Orthorhombic SrLaFe3O7 from first principles

The starting structure is that of SrLaAl3O7 (Cmm2), with Al replaced by Fe.

VASP relaxed the atoms and the lattice in PBE+U, with PBE PAW potentials (O, Fe_pv, Sr_sv, La), a 520 eV cutoff, Gaussian smearing of 0.05 eV, U = 5.3 eV on Fe d and 3×3×4 k-points along the computed cell's own vectors. r2SCAN was run once at that geometry, with no U, from the same starting spins. The spins are collinear and spin–orbit coupling is left out, so no moment has an orbital part. An atom's moment is the part within a sphere round it, so the atoms' moments needn't add up to the cell's. In a test, such moments on V to Ni lay typically 0.2 to 0.4 μB from measured ordered moments. In a test, a search of spin orders like the one below ended with antiparallel spins for three in four known antiferromagnets, and with parallel ones for seven in eight ferromagnets.

Computing times, on virtual CPUs of a shared Intel Xeon server
Method | k-points | Work | Runs | Total CPU time
PBE+U (VASP) | 3×3×4 | 1 cell of 24 atoms, relaxed | 6 | 4.2 h
r2SCAN (VASP) | 3×3×4 | 1 cell of 24 atoms, fixed geometry | 1 | 84 min
A total includes any relaxation, mostly from another method's geometry, and further runs for band edges, spin states, other properties or references, whose cells and meshes can differ.

The PBE+U formation energy is against the pure elements, each relaxed by the same method but with no U on Fe. It includes the fitted corrections of Wang et al. (2021) that the Materials Project uses: −0.687 eV for each O and −2.256 eV for each Fe. In a test on known compounds, such values lay typically 0.05 eV per atom from measured enthalpies, and over 0.18 in one case of ten. It doesn't show whether the crystal is stable against other compounds.

The crystal is orthorhombic, Cmm2 (No. 35), with a = 11.569 Å, b = 11.624 Å, c = 5.435 Å. These and the sites are of the conventional cell, and the computed one has 24 atoms.

Element | Site | Position | Spin moment in PBE+U (μB) | Spin moment in r2SCAN (μB)
O | 8f | 0.1247, 0.2119, 0.7972 | 0.02 | 0.02
O | 8f | 0.2785, 0.1219, 0.2067 | 0.02 | 0.02
O | 4e | 0, 0.1298, 0.3073 | 0.15 | 0.20
O | 4d | 0.3477, 0, 0.6948 | 0.16 | 0.22
O | 2b | 0, 1/2, 0.1888 | 0.24 | 0.32
O | 2a | 0, 0, 0.7912 | 0.21 | 0.27
Fe | 4e | 0, 0.1434, 0.9653 | 4.16 | 3.91
Fe | 4d | 0.3536, 0, 0.0353 | 4.16 | 3.92
Fe | 4c | 1/4, 1/4, 0.0005 | −4.15 | −3.89
Sr | 4e | 0, 0.3388, 0.5112 | 0.00 | 0.00
La | 4d | 0.1616, 0, 0.4878 | 0.01 | 0.01

Net spin moment of the 24-atom cell: PBE+U gives 10.00 μB, r2SCAN gives 10.00 μB
Formation energy: PBE+U gives −2.428 eV/atom
Volume: PBE+U gives 15.22 Å³ per atom

In PBE+U the state given has antiparallel spins that don't cancel, and a gap at the computed k-points. Its spins started with sizes of 5 μB on Fe. The crystal was first relaxed from a start with parallel spins, and two other patterns of signs were then tried at that geometry. The lower lay 128 meV per atom of Fe below the first state, so it was relaxed in its turn and is the one given. The first had parallel spins, with a net moment of 30.00 μB for this cell. An order that wasn't tried may lie lower. The relaxation kept the symmetry of the atoms and their starting spins. Any distortions of under 0.02 Å were then averaged out.